Relaxed structures: Sr2Ga2Ge

Films of Sr2Ga2Ge with (010) faces were cut to different thicknesses. Each has the bulk's composition, and bare surfaces. Indices refer to the conventional cell of the ordered crystal (C2/m). The in-plane lattice was held at the bulk's, and all atoms relaxed.

The (010) surface of Sr2Ga2Ge (C2/m), 4.2 Å film, relaxed in r2SCAN:
20
Lattice="11.4818 0.0487 0 -4.7669 11.1175 0 0 0 15.1034" pbc="T T F"
Ga -1.327 4.968 6.025
Ga 8.042 6.198 6.025
Sr 5.359 3.853 6.11
Sr 1.356 7.313 6.11
Sr 0.485 2.167 6.639
Sr 6.23 8.999 6.639
Ge 8.981 0.465 7.095
Ge -2.266 10.701 7.095
Ga 6.505 1.022 7.489
Ga 0.21 10.144 7.489
Ga 2.593 4.586 7.614
Ga 4.122 6.581 7.614
Ge 0.117 5.142 8.008
Ge 6.597 6.024 8.008
Sr 8.613 3.441 8.464
Sr -1.898 7.726 8.464
Sr 3.74 1.755 8.993
Sr 2.975 9.412 8.993
Ga 10.425 0.64 9.078
Ga -3.71 10.527 9.078

The (010) surface of Sr2Ga2Ge (C2/m), 4.2 Å film, relaxed in PBEsol:
20
Lattice="11.4008 0.0021 0 -4.7778 10.9821 0 0 0 15.1034" pbc="T T F"
Ga -1.339 4.885 6.031
Ga 7.962 6.099 6.031
Sr 5.325 3.781 6.135
Sr 1.298 7.204 6.135
Sr 0.467 2.126 6.638
Sr 6.156 8.859 6.638
Ge 8.919 0.44 7.056
Ge -2.296 10.544 7.056
Ga 6.463 0.997 7.505
Ga 0.16 9.987 7.505
Ga 2.549 4.496 7.599
Ga 4.074 6.488 7.599
Ge 0.093 5.053 8.047
Ge 6.53 5.932 8.047
Sr 8.544 3.367 8.466
Sr -1.921 7.617 8.466
Sr 3.687 1.713 8.968
Sr 2.936 9.272 8.968
Ga 10.351 0.608 9.073
Ga -3.728 10.376 9.073

The (010) surface of Sr2Ga2Ge (C2/m), 6.3 Å film, relaxed in r2SCAN:
30
Lattice="11.4818 0.0487 0 -4.7669 11.1175 0 0 0 17.2069" pbc="T T F"
Ge 9.047 0.545 6.415
Sr 0.384 2.115 6.369
Sr 6.331 9.051 6.369
Ge -2.332 10.621 6.415
Sr 5.208 4.286 6.496
Sr 1.507 6.88 6.496
Ga -1.201 5.301 6.622
Ga 7.916 5.865 6.622
Ga 6.594 1.053 6.943
Ga 0.121 10.114 6.943
Ga 10.24 0.364 8.603
Sr 3.852 1.464 8.603
Sr 8.556 3.142 8.603
Ga 2.708 4.408 8.603
Ge 0.221 4.633 8.603
Ge 6.494 6.534 8.603
Ga 4.007 6.759 8.603
Sr -1.841 8.024 8.603
Sr 2.863 9.702 8.603
Ga -3.525 10.803 8.603
Ga 6.594 1.053 10.264
Ga 0.121 10.114 10.264
Ga -1.201 5.301 10.585
Ga 7.916 5.865 10.585
Sr 5.208 4.286 10.71
Sr 1.507 6.88 10.71
Ge 9.047 0.545 10.792
Sr 0.384 2.115 10.838
Sr 6.331 9.051 10.838
Ge -2.332 10.621 10.792

The (010) surface of Sr2Ga2Ge (C2/m), 6.3 Å film, relaxed in PBEsol:
30
Lattice="11.4008 0.0021 0 -4.7778 10.9821 0 0 0 17.2069" pbc="T T F"
Ge 8.977 0.534 6.413
Sr 0.402 2.078 6.398
Sr 6.221 8.906 6.398
Ge -2.354 10.45 6.413
Sr 5.135 4.184 6.537
Sr 1.488 6.8 6.537
Ga -1.194 5.261 6.611
Ga 7.817 5.723 6.611
Ga 6.537 1.037 7.022
Ga 0.086 9.947 7.022
Ga 10.175 0.345 8.603
Sr 3.795 1.42 8.603
Sr 8.499 3.092 8.603
Ga 2.665 4.33 8.603
Ge 0.184 4.542 8.603
Ge 6.439 6.443 8.603
Ga 3.958 6.654 8.603
Sr -1.876 7.892 8.603
Sr 2.828 9.564 8.603
Ga -3.552 10.639 8.603
Ga 6.537 1.037 10.185
Ga 0.086 9.947 10.185
Ga -1.194 5.261 10.596
Ga 7.817 5.723 10.596
Sr 5.135 4.184 10.67
Sr 1.488 6.8 10.67
Ge 8.977 0.534 10.794
Sr 0.402 2.078 10.808
Sr 6.221 8.906 10.808
Ge -2.354 10.45 10.794

The (010) surface of Sr2Ga2Ge (C2/m), 8.4 Å film, relaxed in r2SCAN:
40
Lattice="11.4818 0.0487 0 -4.7669 11.1175 0 0 0 19.3103" pbc="T T F"
Ga -1.185 5.133 6.144
Ga 7.9 6.033 6.144
Sr 5.23 4.302 6.319
Sr 1.485 6.864 6.319
Sr 0.464 2.228 6.406
Sr 6.251 8.939 6.406
Ge 9.053 0.566 6.495
Ge -2.338 10.6 6.495
Ga 6.639 1.179 6.811
Ga 0.076 9.987 6.811
Ge 0.025 4.915 8.433
Ge 6.69 6.252 8.433
Sr 8.533 3.268 8.547
Ga 2.568 4.408 8.493
Ga 4.146 6.759 8.493
Sr -1.818 7.899 8.547
Ga 10.262 0.346 8.649
Ga -3.547 10.82 8.649
Sr 3.989 1.294 8.696
Sr 2.726 9.872 8.696
Sr 5.11 4.313 10.615
Sr 1.605 6.853 10.615
Ga -1.163 5.262 10.661
Ga 7.878 5.905 10.661
Ga 6.53 1.2 10.817
Sr 0.565 2.34 10.763
Sr 6.15 8.826 10.763
Ga 0.185 9.966 10.817
Ge 9.074 0.693 10.877
Ge -2.359 10.473 10.877
Ga 2.46 4.428 12.499
Ga 4.255 6.738 12.499
Ge 0.046 5.042 12.815
Ge 6.669 6.125 12.815
Sr 8.635 3.38 12.905
Sr -1.92 7.786 12.905
Sr 3.869 1.305 12.991
Sr 2.846 9.861 12.991
Ga 10.284 0.474 13.167
Ga -3.569 10.692 13.167

The (010) surface of Sr2Ga2Ge (C2/m), 8.4 Å film, relaxed in PBEsol:
40
Lattice="11.4008 0.0021 0 -4.7778 10.9821 0 0 0 19.3103" pbc="T T F"
Ga -1.198 5.036 6.133
Ga 7.821 5.949 6.133
Sr 0.461 2.175 6.446
Sr 5.171 4.216 6.408
Sr 1.452 6.768 6.408
Sr 6.162 8.809 6.446
Ge 8.946 0.544 6.526
Ge -2.323 10.441 6.526
Ga 6.519 1.119 7.104
Ga 0.104 9.865 7.104
Ge 0.006 4.812 8.445
Ge 6.616 6.172 8.445
Sr 8.491 3.221 8.546
Sr -1.868 7.763 8.546
Ga 10.192 0.319 8.655
Ga 2.526 4.356 8.673
Ga 4.097 6.628 8.673
Ga -3.569 10.666 8.655
Sr 3.855 1.335 8.758
Sr 2.768 9.65 8.758
Ga 6.486 1.137 10.637
Sr 5.157 4.158 10.552
Sr 1.466 6.826 10.552
Ga 0.137 9.847 10.637
Ga -1.18 5.175 10.655
Ga 7.803 5.81 10.655
Sr 0.521 2.272 10.764
Sr 6.102 8.712 10.764
Ge 9.005 0.681 10.865
Ge -2.382 10.303 10.865
Ga 2.493 4.374 12.206
Ga 4.13 6.61 12.206
Ge 0.066 4.949 12.785
Ge 6.557 6.035 12.785
Sr 3.841 1.277 12.903
Sr 8.551 3.318 12.864
Sr -1.928 7.666 12.864
Sr 2.782 9.707 12.903
Ga 10.21 0.458 13.177
Ga -3.587 10.527 13.177
